Relaxed structures: C4H5BrN2O

Biaxial strain was applied to C4H5BrN2O in the (001) plane. Positive strain is tensile. The atoms and the rest of the lattice relaxed, so that the only stress is the imposed one.

C4H5BrN2O (P-1), relaxed in HSE06+D3 (VASP):
{"group": "P-1", "cell": {"a": 6.142, "b": 7.017, "c": 7.618, "alpha": 80.08, "beta": 81.16, "gamma": 65.66}, "sites": [["Br", "2i", 0.1649, 0.3476, 0.2898], ["C", "2i", 0.2997, 0.806, 0.3874], ["C", "2i", 0.3458, 0.9018, 0.8556], ["C", "2i", 0.4344, 0.107, 0.2436], ["C", "2i", 0.4607, 0.9039, 0.289], ["H", "2i", 0.1213, 0.7702, 0.994], ["H", "2i", 0.1437, 0.8462, 0.3144], ["H", "2i", 0.2359, 0.8602, 0.5189], ["H", "2i", 0.3798, 0.5982, 0.8884], ["H", "2i", 0.3928, 0.6353, 0.4044], ["N", "2i", 0.1969, 0.0998, 0.8655], ["N", "2i", 0.2917, 0.7378, 0.9365], ["O", "2i", 0.3206, 0.2222, 0.7758]]}

C4H5BrN2O (P-1), relaxed in rVV10 (our DFT code):
{"group": "P-1", "cell": {"a": 6.176, "b": 6.958, "c": 7.329, "alpha": 80.24, "beta": 81.46, "gamma": 65.08}, "sites": [["Br", "2i", 0.1522, 0.3558, 0.2897], ["C", "2i", 0.2946, 0.8033, 0.3919], ["C", "2i", 0.3493, 0.9001, 0.8544], ["C", "2i", 0.43, 0.1076, 0.2451], ["C", "2i", 0.4574, 0.9009, 0.2922], ["H", "2i", 0.1256, 0.7633, 0.9919], ["H", "2i", 0.1375, 0.8472, 0.3144], ["H", "2i", 0.2298, 0.8574, 0.5298], ["H", "2i", 0.3865, 0.6289, 0.4085], ["H", "2i", 0.3897, 0.5899, 0.8834], ["N", "2i", 0.1933, 0.1022, 0.8648], ["N", "2i", 0.2993, 0.7307, 0.9377], ["O", "2i", 0.3193, 0.2307, 0.7723]]}

C4H5BrN2O (P-1), relaxed in r2SCAN+D3(BJ) (our DFT code):
{"group": "P-1", "cell": {"a": 6.204, "b": 7.008, "c": 7.313, "alpha": 79.57, "beta": 81.04, "gamma": 64.98}, "sites": [["Br", "2i", 0.1601, 0.3521, 0.2894], ["C", "2i", 0.2967, 0.8067, 0.3886], ["C", "2i", 0.3485, 0.9, 0.8559], ["C", "2i", 0.4322, 0.1083, 0.2436], ["C", "2i", 0.4585, 0.9035, 0.2892], ["H", "2i", 0.1247, 0.766, 0.9913], ["H", "2i", 0.1415, 0.8516, 0.3113], ["H", "2i", 0.2322, 0.8594, 0.526], ["H", "2i", 0.3857, 0.5952, 0.8837], ["H", "2i", 0.3875, 0.6346, 0.4052], ["N", "2i", 0.1969, 0.0997, 0.8667], ["N", "2i", 0.2966, 0.7333, 0.9377], ["O", "2i", 0.3221, 0.2245, 0.7759]]}

C4H5BrN2O (P-1), -1% biaxial strain in the (001) plane, relaxed in HSE06+D3 (VASP):
{"group": "P-1", "cell": {"a": 6.077, "b": 6.972, "c": 7.704, "alpha": 80.52, "beta": 81.86, "gamma": 65.4}, "sites": [["Br", "2i", 0.1611, 0.3507, 0.2906], ["C", "2i", 0.3018, 0.8053, 0.3871], ["C", "2i", 0.3469, 0.9011, 0.8565], ["C", "2i", 0.4336, 0.1081, 0.2435], ["C", "2i", 0.4619, 0.9036, 0.2886], ["H", "2i", 0.1235, 0.7692, 0.9948], ["H", "2i", 0.1423, 0.8453, 0.3159], ["H", "2i", 0.24, 0.8609, 0.5168], ["H", "2i", 0.3828, 0.5954, 0.8893], ["H", "2i", 0.3975, 0.6334, 0.404], ["N", "2i", 0.196, 0.1008, 0.8672], ["N", "2i", 0.2949, 0.7361, 0.9373], ["O", "2i", 0.3183, 0.2238, 0.777]]}

C4H5BrN2O (P-1), -1% biaxial strain in the (001) plane, relaxed in rVV10 (our DFT code):
{"group": "P-1", "cell": {"a": 6.113, "b": 6.888, "c": 7.414, "alpha": 80.81, "beta": 82.06, "gamma": 65.08}, "sites": [["Br", "2i", 0.1484, 0.3583, 0.2886], ["C", "2i", 0.2946, 0.802, 0.3931], ["C", "2i", 0.35, 0.9008, 0.8548], ["C", "2i", 0.429, 0.1077, 0.2452], ["C", "2i", 0.4575, 0.8994, 0.2929], ["H", "2i", 0.1264, 0.7636, 0.9929], ["H", "2i", 0.1347, 0.845, 0.3175], ["H", "2i", 0.2314, 0.8588, 0.5289], ["H", "2i", 0.3875, 0.626, 0.4105], ["H", "2i", 0.3908, 0.5878, 0.885], ["N", "2i", 0.1927, 0.1051, 0.8649], ["N", "2i", 0.301, 0.7305, 0.9385], ["O", "2i", 0.3181, 0.2341, 0.7717]]}

C4H5BrN2O (P-1), -1% biaxial strain in the (001) plane, relaxed in r2SCAN+D3(BJ) (our DFT code):
{"group": "P-1", "cell": {"a": 6.169, "b": 6.98, "c": 7.366, "alpha": 79.45, "beta": 81.54, "gamma": 64.46}, "sites": [["Br", "2i", 0.1591, 0.3549, 0.2909], ["C", "2i", 0.2985, 0.806, 0.3871], ["C", "2i", 0.3482, 0.9002, 0.8564], ["C", "2i", 0.4329, 0.1088, 0.2439], ["C", "2i", 0.46, 0.9027, 0.2881], ["H", "2i", 0.1249, 0.7657, 0.9909], ["H", "2i", 0.1403, 0.8531, 0.3107], ["H", "2i", 0.2361, 0.8581, 0.5235], ["H", "2i", 0.3868, 0.5935, 0.8834], ["H", "2i", 0.3906, 0.6322, 0.4031], ["N", "2i", 0.196, 0.1018, 0.8692], ["N", "2i", 0.2974, 0.7324, 0.9372], ["O", "2i", 0.3205, 0.227, 0.7788]]}

C4H5BrN2O (P-1), -2% biaxial strain in the (001) plane, relaxed in HSE06+D3 (VASP):
{"group": "P-1", "cell": {"a": 6.015, "b": 6.902, "c": 7.774, "alpha": 81.03, "beta": 82.44, "gamma": 65.4}, "sites": [["Br", "2i", 0.1588, 0.3528, 0.2923], ["C", "2i", 0.3025, 0.8037, 0.3871], ["C", "2i", 0.3471, 0.9011, 0.8565], ["C", "2i", 0.4334, 0.1084, 0.2442], ["C", "2i", 0.4627, 0.9021, 0.2885], ["H", "2i", 0.124, 0.7682, 0.9944], ["H", "2i", 0.141, 0.8423, 0.3167], ["H", "2i", 0.241, 0.8623, 0.5147], ["H", "2i", 0.3839, 0.5925, 0.8887], ["H", "2i", 0.3997, 0.6302, 0.4051], ["N", "2i", 0.1954, 0.1028, 0.8684], ["N", "2i", 0.2961, 0.7348, 0.9367], ["O", "2i", 0.3171, 0.2268, 0.7782]]}

C4H5BrN2O (P-1), -2% biaxial strain in the (001) plane, relaxed in rVV10 (our DFT code):
{"group": "P-1", "cell": {"a": 6.052, "b": 6.819, "c": 7.488, "alpha": 81.39, "beta": 82.76, "gamma": 65.08}, "sites": [["Br", "2i", 0.1469, 0.36, 0.2909], ["C", "2i", 0.2959, 0.8003, 0.3935], ["C", "2i", 0.3498, 0.9015, 0.8547], ["C", "2i", 0.4296, 0.1076, 0.2462], ["C", "2i", 0.459, 0.8976, 0.2935], ["H", "2i", 0.1265, 0.7633, 0.9929], ["H", "2i", 0.1329, 0.8435, 0.3192], ["H", "2i", 0.2346, 0.8588, 0.5276], ["H", "2i", 0.3896, 0.6227, 0.4105], ["H", "2i", 0.3915, 0.5854, 0.885], ["N", "2i", 0.1918, 0.1079, 0.8661], ["N", "2i", 0.3017, 0.7301, 0.9379], ["O", "2i", 0.3164, 0.2377, 0.7724]]}

C4H5BrN2O (P-1), -2% biaxial strain in the (001) plane, relaxed in r2SCAN+D3(BJ) (our DFT code):
{"group": "P-1", "cell": {"a": 6.107, "b": 6.91, "c": 7.43, "alpha": 80.05, "beta": 82.13, "gamma": 64.46}, "sites": [["Br", "2i", 0.156, 0.357, 0.2921], ["C", "2i", 0.2987, 0.8041, 0.388], ["C", "2i", 0.3486, 0.9008, 0.8559], ["C", "2i", 0.4322, 0.1088, 0.2449], ["C", "2i", 0.4603, 0.901, 0.2892], ["H", "2i", 0.1254, 0.7655, 0.9909], ["H", "2i", 0.1381, 0.8504, 0.3128], ["H", "2i", 0.2371, 0.8583, 0.5228], ["H", "2i", 0.3883, 0.5911, 0.8836], ["H", "2i", 0.3921, 0.6288, 0.4043], ["N", "2i", 0.1952, 0.1044, 0.869], ["N", "2i", 0.2986, 0.7319, 0.9366], ["O", "2i", 0.3192, 0.2304, 0.778]]}

C4H5BrN2O (P-1), -3% biaxial strain in the (001) plane, relaxed in HSE06+D3 (VASP):
{"group": "P-1", "cell": {"a": 5.954, "b": 6.831, "c": 7.864, "alpha": 81.87, "beta": 82.93, "gamma": 65.4}, "sites": [["Br", "2i", 0.1538, 0.3557, 0.292], ["C", "2i", 0.304, 0.8028, 0.3881], ["C", "2i", 0.3483, 0.901, 0.857], ["C", "2i", 0.4321, 0.1093, 0.2442], ["C", "2i", 0.4637, 0.9013, 0.2892], ["H", "2i", 0.1262, 0.7676, 0.9955], ["H", "2i", 0.1401, 0.8396, 0.3195], ["H", "2i", 0.2433, 0.8645, 0.5138], ["H", "2i", 0.3873, 0.5894, 0.8902], ["H", "2i", 0.4032, 0.628, 0.4062], ["N", "2i", 0.1941, 0.1047, 0.8685], ["N", "2i", 0.2994, 0.7338, 0.9378], ["O", "2i", 0.3144, 0.2293, 0.7775]]}

C4H5BrN2O (P-1), -3% biaxial strain in the (001) plane, relaxed in rVV10 (our DFT code):
{"group": "P-1", "cell": {"a": 5.991, "b": 6.75, "c": 7.591, "alpha": 82.28, "beta": 83.33, "gamma": 65.07}, "sites": [["Br", "2i", 0.1433, 0.3621, 0.2914], ["C", "2i", 0.2975, 0.7993, 0.3937], ["C", "2i", 0.3504, 0.9021, 0.8553], ["C", "2i", 0.4291, 0.1079, 0.2464], ["C", "2i", 0.4602, 0.8964, 0.2933], ["H", "2i", 0.1279, 0.7634, 0.9934], ["H", "2i", 0.1314, 0.8418, 0.3219], ["H", "2i", 0.2384, 0.8603, 0.5258], ["H", "2i", 0.3927, 0.6203, 0.4102], ["H", "2i", 0.3941, 0.583, 0.8859], ["N", "2i", 0.1908, 0.1105, 0.8674], ["N", "2i", 0.304, 0.7298, 0.9382], ["O", "2i", 0.3143, 0.2408, 0.7733]]}

C4H5BrN2O (P-1), -3% biaxial strain in the (001) plane, relaxed in r2SCAN+D3(BJ) (our DFT code):
{"group": "P-1", "cell": {"a": 6.045, "b": 6.839, "c": 7.517, "alpha": 80.86, "beta": 82.74, "gamma": 64.46}, "sites": [["Br", "2i", 0.1525, 0.3595, 0.2924], ["C", "2i", 0.3001, 0.8027, 0.389], ["C", "2i", 0.3492, 0.9011, 0.8561], ["C", "2i", 0.4316, 0.1092, 0.2453], ["C", "2i", 0.4615, 0.8997, 0.29], ["H", "2i", 0.1266, 0.7653, 0.9916], ["H", "2i", 0.1366, 0.8483, 0.3158], ["H", "2i", 0.2404, 0.859, 0.522], ["H", "2i", 0.3904, 0.5883, 0.8847], ["H", "2i", 0.395, 0.6259, 0.4047], ["N", "2i", 0.194, 0.1069, 0.8692], ["N", "2i", 0.3007, 0.7313, 0.937], ["O", "2i", 0.317, 0.2335, 0.7776]]}

C4H5BrN2O (P-1), -3% biaxial strain in the (001) plane, other dimensions held, relaxed in HSE06+D3 (VASP):
{"group": "P-1", "cell": {"a": 5.955, "b": 6.832, "c": 7.618, "alpha": 79.75, "beta": 81.54, "gamma": 65.4}, "sites": [["Br", "2i", 0.1511, 0.3544, 0.2924], ["C", "2i", 0.291, 0.7981, 0.3931], ["C", "2i", 0.349, 0.9019, 0.856], ["C", "2i", 0.4277, 0.1067, 0.2464], ["C", "2i", 0.4554, 0.8978, 0.2922], ["H", "2i", 0.1207, 0.765, 0.9955], ["H", "2i", 0.1267, 0.843, 0.3218], ["H", "2i", 0.2304, 0.8521, 0.5249], ["H", "2i", 0.3848, 0.6222, 0.409], ["H", "2i", 0.3855, 0.5897, 0.8881], ["N", "2i", 0.1966, 0.1058, 0.8678], ["N", "2i", 0.2959, 0.7323, 0.9373], ["O", "2i", 0.3217, 0.2319, 0.7753]]}

C4H5BrN2O (P-1), -3% biaxial strain in the (001) plane, other dimensions held, relaxed in rVV10 (our DFT code):
{"group": "P-1", "cell": {"a": 5.991, "b": 6.749, "c": 7.322, "alpha": 80.53, "beta": 81.71, "gamma": 65.08}, "sites": [["Br", "2i", 0.1389, 0.3623, 0.2923], ["C", "2i", 0.2858, 0.7958, 0.3984], ["C", "2i", 0.3508, 0.9009, 0.8532], ["C", "2i", 0.4242, 0.1072, 0.2493], ["C", "2i", 0.4521, 0.895, 0.2965], ["H", "2i", 0.1227, 0.7599, 0.994], ["H", "2i", 0.1228, 0.8404, 0.3218], ["H", "2i", 0.2213, 0.8527, 0.5361], ["H", "2i", 0.38, 0.6162, 0.4153], ["H", "2i", 0.3942, 0.5808, 0.8832], ["N", "2i", 0.1917, 0.1093, 0.866], ["N", "2i", 0.3003, 0.7269, 0.9361], ["O", "2i", 0.3202, 0.2411, 0.7713]]}

C4H5BrN2O (P-1), -3% biaxial strain in the (001) plane, other dimensions held, relaxed in r2SCAN+D3(BJ) (our DFT code):
{"group": "P-1", "cell": {"a": 6.045, "b": 6.84, "c": 7.287, "alpha": 79.32, "beta": 81.14, "gamma": 64.45}, "sites": [["Br", "2i", 0.1471, 0.3593, 0.2923], ["C", "2i", 0.2881, 0.8003, 0.3939], ["C", "2i", 0.3503, 0.9012, 0.8549], ["C", "2i", 0.4262, 0.1081, 0.247], ["C", "2i", 0.4533, 0.8982, 0.2925], ["H", "2i", 0.1222, 0.7634, 0.9924], ["H", "2i", 0.127, 0.8477, 0.3172], ["H", "2i", 0.224, 0.8542, 0.5316], ["H", "2i", 0.3813, 0.6231, 0.4107], ["H", "2i", 0.3908, 0.588, 0.8827], ["N", "2i", 0.195, 0.107, 0.8677], ["N", "2i", 0.2981, 0.7302, 0.9363], ["O", "2i", 0.3226, 0.2346, 0.7755]]}
